Relaxed structures: FeCo4Ni

The amount of Ga in strained FeCo4Ni was varied, by putting it in place of one Co atom (site 4 of 4) in cells of 24 and 6 atoms. In each cell the atoms and the lattice normal to the strained plane relaxed.

FeCo4Ni (P3m1), under +1% of biaxial strain in the (0001) plane, spin-polarized, relaxed in PBEsol (VASP):
{"group": "P3m1", "cell": {"a": 2.49, "c": 11.923}, "sites": [["Co", "1b", "1/3", "2/3", 0.4179], ["Co", "1b", "1/3", "2/3", 0.7469], ["Co", "1c", "2/3", "1/3", 0.2547], ["Co", "1c", "2/3", "1/3", 0.584], ["Fe", "1b", "1/3", "2/3", 0.0826], ["Ni", "1c", "2/3", "1/3", 0.9139]]}

FeCo4Ni (P3m1), under +1% of biaxial strain in the (0001) plane, spin-polarized, relaxed in rSCAN (VASP):
{"group": "P3m1", "cell": {"a": 2.49, "c": 12.17}, "sites": [["Co", "1b", "1/3", "2/3", 0.4169], ["Co", "1b", "1/3", "2/3", 0.7463], ["Co", "1c", "2/3", "1/3", 0.2566], ["Co", "1c", "2/3", "1/3", 0.5867], ["Fe", "1b", "1/3", "2/3", 0.0811], ["Ni", "1c", "2/3", "1/3", 0.9124]]}

Ga substituting for Co (site 4 of 4) in FeCo4Ni (P3m1), under +1% of biaxial strain in the (0001) plane, 6.25% Ga, spin-polarized, relaxed in PBEsol (VASP):
{"group": "P3m1", "cell": {"a": 4.979, "c": 11.985}, "sites": [["Co", "1a", 0, 0, 0.4174], ["Co", "1c", "2/3", "1/3", 0.254], ["Co", "1c", "2/3", "1/3", 0.5823], ["Co", "3d", 0.0009, 0.5005, 0.4174], ["Co", "3d", 0.1665, 0.333, 0.2545], ["Co", "3d", 0.1679, 0.3358, 0.58], ["Co", "3d", 0.5004, 0.0008, 0.7463], ["Fe", "1a", 0, 0, 0.0837], ["Fe", "3d", 0.0002, 0.5001, 0.0841], ["Ga", "1a", 0, 0, 0.7502], ["Ni", "1c", "2/3", "1/3", 0.9146], ["Ni", "3d", 0.1683, 0.3365, 0.9171]]}

Ga substituting for Co (site 4 of 4) in FeCo4Ni (P3m1), under +1% of biaxial strain in the (0001) plane, 25% Ga, spin-polarized, relaxed in PBEsol (VASP):
6
Lattice="-1.2449 2.1562 0 -1.2449 -2.1562 0 0 0 12.0126" pbc="T T T"
Fe -1.245 -0.719 1.024
Co -1.245 0.719 3.058
Co -1.245 -0.719 5.006
Co -1.245 0.719 6.935
Ga -1.245 -0.719 8.988
Ni -1.245 0.719 11.026

Ga substituting for Co (site 4 of 4) in FeCo4Ni (P3m1), under +1% of biaxial strain in the (0001) plane, 25% Ga, spin-polarized, relaxed in rSCAN (VASP):
6
Lattice="-1.2449 2.1562 0 -1.2449 -2.1562 0 0 0 12.3004" pbc="T T T"
Fe -1.245 -0.719 1.03
Co -1.245 0.719 3.146
Co -1.245 -0.719 5.124
Co -1.245 0.719 7.092
Ga -1.245 -0.719 9.221
Ni -1.245 0.719 11.288
